Relaxed structures: PbB2HfO6

In PbB2HfO6, every Hf atom was replaced by Zr or Sn. Each began in the structure of PbB2HfO6, and the atoms and the lattice relaxed within its symmetry.

PbB2HfO6 (R-3), relaxed in r2SCAN (VASP):
{"group": "R-3", "cell": {"a": 5.062, "c": 16.538}, "sites": [["B", "6c", 0, 0, 0.2392], ["Hf", "3b", 0, 0, 0.5], ["O", "18f", 0.0352, 0.4327, 0.9068], ["Pb", "3a", 0, 0, 0]]}

PbB2HfO6 (R-3), relaxed in PBEsol (VASP):
{"group": "R-3", "cell": {"a": 5.055, "c": 16.452}, "sites": [["B", "6c", 0, 0, 0.2395], ["Hf", "3b", 0, 0, 0.5], ["O", "18f", 0.0346, 0.4303, 0.9071], ["Pb", "3a", 0, 0, 0]]}

PbB2HfO6 (R-3), relaxed in LAK (VASP):
{"group": "R-3", "cell": {"a": 5.08, "c": 16.674}, "sites": [["B", "6c", 0, 0, 0.2392], ["Hf", "3b", 0, 0, 0.5], ["O", "18f", 0.0357, 0.433, 0.9067], ["Pb", "3a", 0, 0, 0]]}

PbB2HfO6 (R-3), relaxed in HSE06 (VASP):
{"group": "R-3", "cell": {"a": 5.048, "c": 16.74}, "sites": [["B", "6c", 0, 0, 0.2384], ["Hf", "3b", 0, 0, 0.5], ["O", "18f", 0.0355, 0.604, 0.9061], ["Pb", "3a", 0, 0, 0]]}

PbB2ZrO6 (R-3), relaxed in PBEsol (VASP):
{"group": "R-3", "cell": {"a": 5.076, "c": 16.526}, "sites": [["B", "6c", 0, 0, 0.2403], ["O", "18f", 0.0365, 0.607, 0.9078], ["Pb", "3a", 0, 0, 0], ["Zr", "3b", 0, 0, 0.5]]}

PbB2ZrO6 (R-3), relaxed in LAK (VASP):
{"group": "R-3", "cell": {"a": 5.108, "c": 16.765}, "sites": [["B", "6c", 0, 0, 0.2402], ["O", "18f", 0.0382, 0.432, 0.9075], ["Pb", "3a", 0, 0, 0], ["Zr", "3b", 0, 0, 0.5]]}

PbB2ZrO6 (R-3), relaxed in LDA (SIESTA):
{"group": "R-3", "cell": {"a": 5.055, "c": 16.151}, "sites": [["B", "6c", 0, 0, 0.2414], ["O", "18f", 0.0355, 0.4314, 0.9088], ["Pb", "3a", 0, 0, 0], ["Zr", "3b", 0, 0, 0.5]]}

PbB2SnO6 (R-3), relaxed in LAK (VASP):
{"group": "R-3", "cell": {"a": 5.004, "c": 16.976}, "sites": [["B", "6c", 0, 0, 0.235], ["O", "18f", 0.0353, 0.6147, 0.9045], ["Pb", "3a", 0, 0, 0], ["Sn", "3b", 0, 0, 0.5]]}

PbB2SnO6 (R-3), relaxed in HSE06 (VASP):
{"group": "R-3", "cell": {"a": 4.974, "c": 17.051}, "sites": [["B", "6c", 0, 0, 0.2343], ["O", "18f", 0.0355, 0.4189, 0.904], ["Pb", "3a", 0, 0, 0], ["Sn", "3b", 0, 0, 0.5]]}

PbB2SnO6 (R-3), relaxed in LDA (SIESTA):
{"group": "R-3", "cell": {"a": 4.97, "c": 16.609}, "sites": [["B", "6c", 0, 0, 0.235], ["O", "18f", 0.0373, 0.6233, 0.9052], ["Pb", "3a", 0, 0, 0], ["Sn", "3b", 0, 0, 0.5]]}
